Relaxed structures: MoO2

One point defect at a time was put into MoO2: O vacancy; Mo vacancy. The perfect cell has 24 atoms. Its lattice was held, and the atoms relaxed.

MoO2 (P42/mnm), spin-polarized, relaxed in PBE (VASP):
{"group": "P4_2/mnm", "cell": {"a": 4.67, "c": 3.2}, "sites": [["Mo", "2b", 0, 0, 0.5], ["O", "4f", 0.1952, 0.1952, 0]]}

A neutral O vacancy in MoO2 (P42/mnm), 24-atom cell, spin-polarized, relaxed in PBE (VASP) (doubtful):
{"group": "Imm2", "cell": {"a": 6.605, "b": 12.801, "c": 6.605}, "sites": [["Mo", "2a", 0, 0, 0.4946], ["Mo", "2b", 0, 0.5, 0.5951], ["Mo", "4d", 0, 0.1282, 0.9998], ["Mo", "4d", 0, 0.2575, 0.4952], ["Mo", "4d", 0, 0.3994, 0.9587], ["O", "2a", 0, 0, 0.1902], ["O", "2a", 0, 0, 0.8023], ["O", "2b", 0, 0.5, 0.1739], ["O", "4d", 0, 0.2378, 0.2104], ["O", "4d", 0, 0.2441, 0.7955], ["O", "8e", 0.1985, 0.3797, 0.5145], ["O", "8e", 0.203, 0.1267, 0.4905]]}

A neutral Mo vacancy in MoO2 (P42/mnm), 24-atom cell, spin-polarized, relaxed in PBE (VASP):
{"group": "Immm", "cell": {"a": 6.605, "b": 6.605, "c": 12.801}, "sites": [["Mo", "2b", 0, 0.5, 0.5], ["Mo", "4i", 0, 0, 0.1274], ["Mo", "4i", 0, 0, 0.3802], ["Mo", "4j", 0, 0.5, 0.2411], ["O", "4e", 0.193, 0, 0], ["O", "4f", 0.1757, 0, 0.5], ["O", "8l", 0, 0.2875, 0.1484], ["O", "8l", 0, 0.3074, 0.3731], ["O", "8m", 0.1984, 0, 0.2547]]}
